Crystal record: Ga2SeTe2 (R-3m)

The starting structure is that of Sb2SeTe2 (R-3m), with Sb replaced by Ga.

We optimised the atoms and lattice with plane-wave PBE+D3(BJ) in VASP, keeping the symmetry. We then ran r2SCAN+rVV10 (VASP) on the result.

Computing times, on virtual CPUs of a shared server
Method | k-points | One run
PBE+D3(BJ) (VASP) | 11×11×11 | 2.8 min on 1 CPU
r2SCAN+rVV10 (VASP) | 11×11×11 | 8.5 min on 2 CPUs
One run is the wall time to compute the 5-atom cell from scratch, at fixed geometry with those k-points, plus any analysis of its bands, orbitals and charges, which differs between methods.

A machine-learned potential finds that this structure, once disturbed, distorts and gains at least 54 meV per atom. The density of states is a broadened average over interpolated bands, and can be 20% or more from the value at the Fermi level itself.

Formation energy (eV/atom): PBE+D3(BJ) gives −0.235
Volume per atom (Å³): PBE+D3(BJ) gives 24.23
Density of states at E_F (states/eV per atom): PBE+D3(BJ) gives 0.38, r2SCAN+rVV10 gives 0.31

It has no band gap in PBE+D3(BJ).

A sample of this composition has been made, with a cell that fits F-43m (Abdul-Jabbar et al., 2015).

{"space_group": "R-3m (No. 166, hexagonal axes)", "abc_angstrom": [3.97, 3.97, 26.621], "angles": [90, 90, 120], "sites": [["Ga", "6c", 0, 0, 0.1046], ["Se", "3b", 0, 0, 0.5], ["Te", "6c", 0, 0, 0.2835]]}